Relaxed structures: Ag2TaSbO6

Shear strain was applied to Ag2TaSbO6 between [1-100] and [0001]. The strain is the decrease of the right angle between them, in hundredths of a radian. Indices refer to the conventional cell of the ordered crystal (R-3). Only the atoms relaxed in the strained cells.

Ag2TaSbO6 (R-3), +1.8% shear strain between [1-100] and [0001], relaxed in PBE (VASP):
{"group": "P-1", "cell": {"a": 5.557, "b": 5.557, "c": 5.572, "alpha": 119.06, "beta": 90.0, "gamma": 120.0}, "sites": [["Ag", "2i", 0.2467, 0.4981, 0.7476], ["O", "2i", 0.1891, 0.4994, 0.2494], ["O", "2i", 0.2416, 0.0605, 0.7413], ["O", "2i", 0.3191, 0.0608, 0.2411], ["Sb", "1f", 0.5, 0, 0.5], ["Ta", "1a", 0, 0, 0]]}

Ag2TaSbO6 (R-3), +3.6% shear strain between [1-100] and [0001], relaxed in PBE (VASP):
{"group": "P-1", "cell": {"a": 5.524, "b": 5.557, "c": 5.558, "alpha": 120.0, "beta": 118.49, "gamma": 90.0}, "sites": [["Ag", "2i", 0.252, 0.7555, 0.5021], ["O", "2i", 0.2336, 0.3212, 0.056], ["O", "2i", 0.2488, 0.1946, 0.4991], ["O", "2i", 0.2667, 0.7657, 0.9456], ["Sb", "1e", 0.5, 0.5, 0], ["Ta", "1a", 0, 0, 0]]}

Ag2TaSbO6 (R-3), +5.4% shear strain between [1-100] and [0001], relaxed in PBE (VASP):
{"group": "P-1", "cell": {"a": 5.477, "b": 5.557, "c": 5.558, "alpha": 119.99, "beta": 117.91, "gamma": 90.0}, "sites": [["Ag", "2i", 0.2514, 0.7573, 0.5023], ["O", "2i", 0.2277, 0.3227, 0.0523], ["O", "2i", 0.2481, 0.1991, 0.4988], ["O", "2i", 0.2734, 0.7715, 0.9509], ["Sb", "1e", 0.5, 0.5, 0], ["Ta", "1a", 0, 0, 0]]}
